Magnetic moments of Rb3Cr5O9 (P31m)

The starting structure is that of Cs3As5O9 (P31m), with As replaced by Cr, and Cs replaced by Rb.

Method
VASP relaxed the atoms and the lattice in PBE+U, with PBE PAW potentials (O, Cr_pv, Rb_sv), a 520 eV cutoff, Gaussian smearing of 0.05 eV, U = 3.7 eV on Cr d and 3×3×4 k-points along the computed cell's own vectors. r2SCAN was run once at that geometry, with no U, from the same starting spins. Its potential for Cr has the 3p shell in the core. The spins are collinear and spin–orbit coupling is left out, so no moment has an orbital part. An atom's moment is the part within a sphere round it, so the atoms' moments needn't add up to the cell's. In a test, such moments on V to Ni lay typically 0.2 to 0.4 μB from measured ordered moments. In a test, a search of spin orders like the one below ended with antiparallel spins for three in four known antiferromagnets, and with parallel ones for seven in eight ferromagnets.

Computing times, on virtual CPUs of a shared Intel Xeon server
Method | k-points | Work | Runs | Total CPU time
PBE+U (VASP) | 3×3×4 | 1 cell of 17 atoms, relaxed | 8 | 97 min
r2SCAN (VASP) | 3×3×4 | 1 cell of 17 atoms, fixed geometry | 1 | 37 min
A total includes any relaxation, mostly from another method's geometry, and further runs for band edges, spin states, other properties or references, whose cells and meshes can differ.

A machine-learned potential finds that the relaxed structure, once disturbed, distorts and gains about 32 meV per atom or more. The atoms moved far, or the cell changed much in shape, as it relaxed. So its bonds may not be those of the starting structure. The PBE+U formation energy is against the pure elements, each relaxed by the same method but with no U on Cr. It includes the fitted corrections of Wang et al. (2021) that the Materials Project uses: −0.687 eV for each O and −1.999 eV for each Cr. In a test on known compounds, such values lay typically 0.05 eV per atom from measured enthalpies, and over 0.18 in one case of ten. It doesn't show whether the crystal is stable against other compounds.

Structure
The crystal is trigonal, P31m (No. 157), with a = 9.025 Å, c = 6.009 Å. These and the sites are of the conventional cell, and the computed one has 17 atoms.

Element | Site | Position | Spin moment in PBE+U (μB) | Spin moment in r2SCAN (μB)
O | 6d | 0.2286, 0.4342, 0.6170 | −0.12 | −0.11
O | 3c | 0, 0.7110, 0.1826 | −0.13 | −0.10
Cr | 2b | 1/3, 2/3, 0.6043 | 3.11 | 3.07
Cr | 3c | 0, 0.6891, 0.4670 | 2.93 | 2.79
Rb | 3c | 0, 0.3070, 0.0108 | 0.00 | 0.00

Results
Net spin moment of the 17-atom cell: PBE+U gives 15.00 μB, r2SCAN gives 15.00 μB
Formation energy: PBE+U gives −1.722 eV/atom
Volume: PBE+U gives 24.94 Å³ per atom

In PBE+U the state given has parallel spins, and a gap at the computed k-points. Its spins started with sizes of 4 μB on Cr. The crystal was first relaxed from a start with parallel spins, and two other patterns of signs were then tried at that geometry. The first state is the one given. The nearest other had antiparallel spins that don't cancel, with a net moment of 9.00 μB for this cell, and lay 30 meV per atom of Cr above it. An order that wasn't tried may lie lower. The relaxation kept the symmetry of the atoms and their starting spins. Any distortions of under 0.02 Å were then averaged out.